Computed properties of LiAg2AlF6 (Fm-3m)

The starting structure is a calculated one from the Open Quantum Materials Database.

Method
Structure relaxed by HSE06 in the program VASP. Also run on that structure: mBJ (VASP). Relaxed separately: r2SCAN (VASP) and the machine-learned potential PET-MAD-S 1.6.

Computing times, on virtual CPUs of a shared Intel Xeon server
Method | k-points | One run
HSE06 (VASP) | 4×4×4 | 6.3 min on 8 CPUs
r2SCAN (VASP) | 6×6×6 | 2.6 min on 1 CPU
mBJ (VASP) | 6×6×6 | 1.9 min on 1 CPU
MS-PBEl (VASP) | 6×6×6 | 3.4 min on 1 CPU
CAM-B3LYP (VASP) | 4×4×4 | 8.9 min on 6 CPUs
PET-MAD-S 1.6 | n/a | under 1 s on 1 CPU
One run is the wall time to compute the 10-atom cell from scratch, at fixed geometry with those k-points, plus any analysis of its bands, orbitals and charges, which differs between methods. Semilocal runs correct the energies, forces and stresses of HSE06 (VASP) for a coarse k-mesh, and a single run's time leaves them out.

Structure
data_LiAg2AlF6
_symmetry_space_group_name_H-M 'Fm-3m'
_symmetry_Int_Tables_number 225
_cell_length_a 7.708
_cell_length_b 7.708
_cell_length_c 7.708
_cell_angle_alpha 90
_cell_angle_beta 90
_cell_angle_gamma 90
loop_
_atom_site_label
_atom_site_fract_x
_atom_site_fract_y
_atom_site_fract_z
Li1 0 0 0
F1 0 0 0.2646
Al1 0 0 0.5
Ag1 0.25 0.25 0.25

Li has 6 F at 2.04 Å; Al has 6 F at 1.81 Å.

Stability
At 0 K, PET-MAD-S 1.6 finds it unstable, with imaginary vibration at the zone centre (down to 71i cm⁻¹).

Properties
Property | Method and value
Band gap (eV) | HSE06 gives 4.32, r2SCAN gives 2.72, mBJ gives 4.76
Formation energy (eV/atom) | HSE06 gives −2.584, r2SCAN gives −2.707, PET-MAD-S 1.6 gives −2.709
Volume per atom (Å³) | HSE06 gives 11.45, r2SCAN gives 11.03, PET-MAD-S 1.6 gives 11.00
Bulk modulus (GPa) | PET-MAD-S 1.6 gives 79
Harmonic-mean electron mass (m_e) | r2SCAN gives 0.479

In HSE06 the gap is indirect; the valence edge is mainly Ag d; the conduction edge is mainly Ag s. CAM-B3LYP typically makes a semiconductor's gap 2.5 eV too wide. The hybrid CAM-B3LYP in the program VASP disagrees on the band gap, giving 7.55 eV.